Relaxed structures: Ga4As3P

One point defect at a time was put into Ga4As3P: As-on-P antisite; Ga-on-P antisite; H interstitial. The perfect cell has 32 atoms. Its lattice was held, and the atoms relaxed.

Ga4As3P (P-43m), relaxed in PW91 (GPAW):
{"group": "P-43m", "cell": {"a": 5.704}, "sites": [["As", "3c", 0, 0.5, 0.5], ["Ga", "4e", 0.2457, 0.2457, 0.2457], ["P", "1a", 0, 0, 0]]}

A neutral As-on-P antisite in Ga4As3P (P-43m), 32-atom cell, relaxed in PBEsol (VASP):
{"group": "I-43m", "cell": {"a": 11.211}, "sites": [["As", "2a", 0, 0, 0], ["As", "24g", 0.0001, 0.251, 0.749], ["Ga", "8c", 0.1262, 0.1262, 0.1262], ["Ga", "24g", 0.1221, 0.1221, 0.6225], ["P", "6b", 0, 0, 0.5]]}

A neutral As-on-P antisite in Ga4As3P (P-43m), 32-atom cell, relaxed in PW91 (GPAW):
{"group": "I-43m", "cell": {"a": 11.407}, "sites": [["As", "2a", 0, 0, 0], ["As", "24g", 0.0001, 0.251, 0.749], ["Ga", "8c", 0.1261, 0.1261, 0.1261], ["Ga", "24g", 0.1224, 0.1224, 0.6227], ["P", "6b", 0, 0, 0.5]]}

A neutral Ga-on-P antisite in Ga4As3P (P-43m), 32-atom cell, spin-polarized, relaxed in PBEsol (VASP):
{"group": "I-43m", "cell": {"a": 11.211}, "sites": [["As", "24g", 0.0006, 0.2514, 0.2514], ["Ga", "2a", 0, 0, 0], ["Ga", "8c", 0.1254, 0.1254, 0.1254], ["Ga", "24g", 0.1215, 0.1215, 0.6233], ["P", "6b", 0, 0, 0.5]]}

A neutral Ga-on-P antisite in Ga4As3P (P-43m), 32-atom cell, spin-polarized, relaxed in PW91 (GPAW):
{"group": "I-43m", "cell": {"a": 11.407}, "sites": [["As", "24g", 0.0005, 0.2514, 0.2514], ["Ga", "2a", 0, 0, 0], ["Ga", "8c", 0.1256, 0.1256, 0.1256], ["Ga", "24g", 0.1218, 0.1218, 0.6234], ["P", "6b", 0, 0, 0.5]]}

A neutral H interstitial in Ga4As3P (P-43m), 32-atom cell, spin-polarized, relaxed in PBEsol (VASP):
{"group": "R3m", "cell": {"a": 15.855, "c": 9.709}, "sites": [["As", "9b", 0.0859, 0.1718, 0.4146], ["As", "9b", 0.1679, 0.084, 0.0914], ["As", "18c", 0.0002, 0.2501, 0.7531], ["Ga", "3a", 0, 0, 0.4585], ["Ga", "9b", 0.0005, 0.5003, 0.5086], ["Ga", "9b", 0.0859, 0.1719, 0.1649], ["Ga", "9b", 0.1691, 0.0846, 0.8429], ["Ga", "18c", 0.0849, 0.414, 0.168], ["H", "3a", 0, 0, 0.6436], ["P", "3a", 0, 0, 0.7997], ["P", "9b", 0.1671, 0.3341, 0.0848]]}

A neutral H interstitial in Ga4As3P (P-43m), 32-atom cell, spin-polarized, relaxed in PW91 (GPAW):
{"group": "R3m", "cell": {"a": 16.133, "c": 9.879}, "sites": [["As", "9b", 0.086, 0.1719, 0.4148], ["As", "9b", 0.1679, 0.0839, 0.0911], ["As", "18c", 0.0002, 0.2502, 0.753], ["Ga", "3a", 0, 0, 0.4581], ["Ga", "9b", 0.0005, 0.5003, 0.5081], ["Ga", "9b", 0.0858, 0.1716, 0.165], ["Ga", "9b", 0.1698, 0.0849, 0.843], ["Ga", "18c", 0.0847, 0.414, 0.1681], ["H", "3a", 0, 0, 0.647], ["P", "3a", 0, 0, 0.7977], ["P", "9b", 0.167, 0.334, 0.0848]]}
